Relaxed structures: TiSiO4

In TiSiO4, every O atom was replaced by S or Se. Each began in the structure of TiSiO4, and the atoms and the lattice relaxed within its symmetry.

TiSiO4 (P2), relaxed in LDA+U (SIESTA):
{"group": "P2", "cell": {"a": 5.429, "b": 5.921, "c": 9.174, "beta": 91.15}, "sites": [["O", "2e", 0.0646, 0.139, 0.8424], ["O", "2e", 0.072, 0.8382, 0.6372], ["O", "2e", 0.2329, 0.5223, 0.4545], ["O", "2e", 0.2523, 0.4911, 0.0504], ["O", "2e", 0.4174, 0.169, 0.6491], ["O", "2e", 0.4261, 0.839, 0.8394], ["Si", "1b", 0, 0.6779, 0.5], ["Si", "2e", 0.2462, 0.9959, 0.7396], ["Ti", "1a", 0, 0.3092, 0], ["Ti", "1c", 0.5, 0.674, 0], ["Ti", "1d", 0.5, 0.35, 0.5]]}

TiSiS4 (P2), unstable to distortion according to a learned potential, relaxed in LDA+U (SIESTA):
{"group": "P2", "cell": {"a": 6.447, "b": 7.478, "c": 10.901, "beta": 90.8}, "sites": [["S", "2e", 0.0092, 0.844, 0.3404], ["S", "2e", 0.0118, 0.1498, 0.8313], ["S", "2e", 0.2372, 0.5107, 0.4259], ["S", "2e", 0.2571, 0.4942, 0.0727], ["S", "2e", 0.461, 0.8126, 0.8149], ["S", "2e", 0.4626, 0.1842, 0.6743], ["Si", "1b", 0, 0.6761, 0.5], ["Si", "2e", 0.2414, 0.9961, 0.7402], ["Ti", "1a", 0, 0.3211, 0], ["Ti", "1c", 0.5, 0.6776, 0], ["Ti", "1d", 0.5, 0.342, 0.5]]}

TiSiSe4 (P2), unstable to distortion according to a learned potential, relaxed in LDA+U (SIESTA) (doubtful: it relaxed to a cell whose proportions differ from the given one's by over 8%):
{"group": "P2", "cell": {"a": 6.806, "b": 8.012, "c": 11.262, "beta": 91.39}, "sites": [["Se", "2e", 0.0033, 0.1543, 0.1752], ["Se", "2e", 0.0124, 0.8342, 0.3344], ["Se", "2e", 0.2348, 0.5018, 0.4166], ["Se", "2e", 0.2571, 0.4947, 0.0691], ["Se", "2e", 0.4608, 0.1949, 0.6814], ["Se", "2e", 0.4768, 0.8191, 0.8128], ["Si", "1b", 0, 0.6664, 0.5], ["Si", "2e", 0.24, 0.998, 0.7419], ["Ti", "1a", 0, 0.3198, 0], ["Ti", "1c", 0.5, 0.678, 0], ["Ti", "1d", 0.5, 0.3419, 0.5]]}
